Computed properties of Pb2LaS3 (P-3m1)

This crystal was modelled from Ca2LaS3 (P-3m1) by replacing Ca by Pb.

Method
We optimised the atoms and lattice with plane-wave r2SCAN in our DFT code, keeping the symmetry. For comparison we relaxed it with PBEsol (our DFT code) and the machine-learned potential PET-OMat-S.

Computing times, on virtual CPUs of a shared AMD EPYC server
Method | k-points | One run
r2SCAN (our DFT code) | 10×10×4 | 42 s on 1 CPU
PBEsol (our DFT code) | 10×10×4 | 28 s on 1 CPU
MS-PBEl (VASP) | 10×10×4 | not given
PET-OMat-S | n/a | under 1 s on 1 CPU
One run is the wall time to compute the 6-atom cell from scratch, at fixed geometry with those k-points, plus any analysis of its bands, orbitals and charges, which differs between methods.

The formation energy's elemental references include the S8 molecule. The density of states is a broadened average over interpolated bands, and can be 20% or more from the value at the Fermi level itself.

Properties
Property | r2SCAN | PBEsol | PET-OMat-S
Formation energy (eV/atom) | −1.215 | −1.049 | −1.036
Volume per atom (Å³) | 27.57 | 26.19 | 27.59
Bulk modulus (GPa) | n/a | n/a | 30
Density of states at E_F (states/eV per atom) | 0.57 | 0.61 | n/a
Highest phonon at Γ (cm⁻¹) | 216 | 217 | 201

It has no band gap in r2SCAN. Local-orbital BLYP in the program SIESTA has no result, as it relaxes the crystal to another structure. r2SCAN+SOC in our DFT code has no result, as it relaxes the crystal to another structure.

Stability
At 0 K, r2SCAN finds no imaginary vibration at the zone centre, though PBEsol finds almost no stiffness against one strain.

Structure
The crystal is trigonal (P-3m1). Its primitive cell in JSON:
{"lattice_angstrom": [[4.4037, 0.0, 0.0], [-2.2018, 3.8137, 0.0], [0.0, 0.0, 9.8514]], "species": ["S", "S", "S", "Pb", "Pb", "La"], "fractional": [[0.0, 0.0, 0.5], [0.3333, 0.6667, 0.8501], [0.6667, 0.3333, 0.1499], [0.3333, 0.6667, 0.3472], [0.6667, 0.3333, 0.6528], [0.0, 0.0, 0.0]]}